Relaxed structures: CoPt

In CoPt, the spins of the Co atoms were started parallel, alternating in sign from one plane of Co to the next, or absent. The atoms, the lattice and the sizes of the moments relaxed in each state.

CoPt (P4/mmm), spins ferromagnetic, relaxed in PBE (VASP):
{"group": "P4/mmm", "cell": {"a": 2.691, "c": 3.726}, "sites": [["Co", "1a", 0, 0, 0], ["Pt", "1d", 0.5, 0.5, 0.5]]}

CoPt (P4/mmm), spins alternating (001) planes, relaxed in PBE (VASP):
{"group": "P4/mmm", "cell": {"a": 2.712, "c": 3.653}, "sites": [["Co", "1a", 0, 0, 0], ["Pt", "1d", 0.5, 0.5, 0.5]]}

CoPt (started in P4/mmm), spins alternating (100) planes, relaxed in PBE (VASP):
{"group": "Pmmm", "cell": {"a": 2.698, "b": 2.711, "c": 3.669}, "sites": [["Co", "1a", 0, 0, 0], ["Pt", "1h", 0.5, 0.5, 0.5]]}

CoPt (P4/mmm), spins alternating (110) planes, relaxed in PBE (VASP):
{"group": "P4/mmm", "cell": {"a": 2.696, "c": 3.678}, "sites": [["Co", "1a", 0, 0, 0], ["Pt", "1d", 0.5, 0.5, 0.5]]}

CoPt (P4/mmm), no spin, relaxed in PBE (VASP):
{"group": "P4/mmm", "cell": {"a": 2.682, "c": 3.629}, "sites": [["Co", "1a", 0, 0, 0], ["Pt", "1d", 0.5, 0.5, 0.5]]}
